Relaxed structures: HgZnSSe

One point defect at a time was put into HgZnSSe: S vacancy; Se-on-S antisite; Se vacancy. The perfect cell has 28 atoms. Its lattice was held, and the atoms relaxed.

HgZnSSe (R3m), relaxed in PBE (Quantum ESPRESSO):
{"group": "R3m", "cell": {"a": 4.143, "c": 20.299}, "sites": [["Hg", "3a", 0, 0, 0.0011], ["S", "3a", 0, 0, 0.3821], ["Se", "3a", 0, 0, 0.8693], ["Zn", "3a", 0, 0, 0.4974]]}

A neutral S vacancy in HgZnSSe (R3m), 28-atom cell, relaxed in PBE (Quantum ESPRESSO):
{"group": "R3", "cell": {"a": 10.962, "c": 20.299}, "sites": [["Hg", "3a", 0, 0, 0.2833], ["Hg", "9b", 0.0663, 0.8175, 0.9592], ["Hg", "9b", 0.1734, 0.0339, 0.6237], ["S", "9b", 0.0659, 0.8139, 0.3296], ["S", "9b", 0.1402, 0.4106, 0.6645], ["Se", "3a", 0, 0, 0.1502], ["Se", "9b", 0.0474, 0.8067, 0.8226], ["Se", "9b", 0.1479, 0.4304, 0.154], ["Zn", "3a", 0, 0, 0.8113], ["Zn", "9b", 0.0517, 0.8164, 0.4451], ["Zn", "9b", 0.1377, 0.4254, 0.7804]]}

A neutral Se-on-S antisite in HgZnSSe (R3m), 28-atom cell, relaxed in PBE (Quantum ESPRESSO):
{"group": "R3", "cell": {"a": 10.962, "c": 20.299}, "sites": [["Hg", "3a", 0, 0, 0.286], ["Hg", "9b", 0.0448, 0.8061, 0.9541], ["Hg", "9b", 0.1368, 0.4215, 0.2851], ["S", "9b", 0.047, 0.8106, 0.3348], ["S", "9b", 0.1429, 0.431, 0.6677], ["Se", "3a", 0, 0, 0.1547], ["Se", "3a", 0, 0, 0.6677], ["Se", "9b", 0.0478, 0.8082, 0.8226], ["Se", "9b", 0.1422, 0.4275, 0.154], ["Zn", "3a", 0, 0, 0.7885], ["Zn", "9b", 0.0481, 0.81, 0.4499], ["Zn", "9b", 0.1433, 0.4286, 0.7827]]}

A neutral Se vacancy in HgZnSSe (R3m), 28-atom cell, relaxed in PBE (Quantum ESPRESSO):
{"group": "R3", "cell": {"a": 10.962, "c": 20.299}, "sites": [["Hg", "3a", 0, 0, 0.8952], ["Hg", "9b", 0.046, 0.7906, 0.6808], ["Hg", "9b", 0.1484, 0.4176, 0.0104], ["S", "3a", 0, 0, 0.3854], ["S", "9b", 0.0434, 0.8349, 0.0483], ["S", "9b", 0.1444, 0.4308, 0.3853], ["Se", "9b", 0.0403, 0.8056, 0.5427], ["Se", "9b", 0.1442, 0.4341, 0.8753], ["Zn", "3a", 0, 0, 0.5016], ["Zn", "9b", 0.0427, 0.8076, 0.1616], ["Zn", "9b", 0.1057, 0.3794, 0.4951]]}
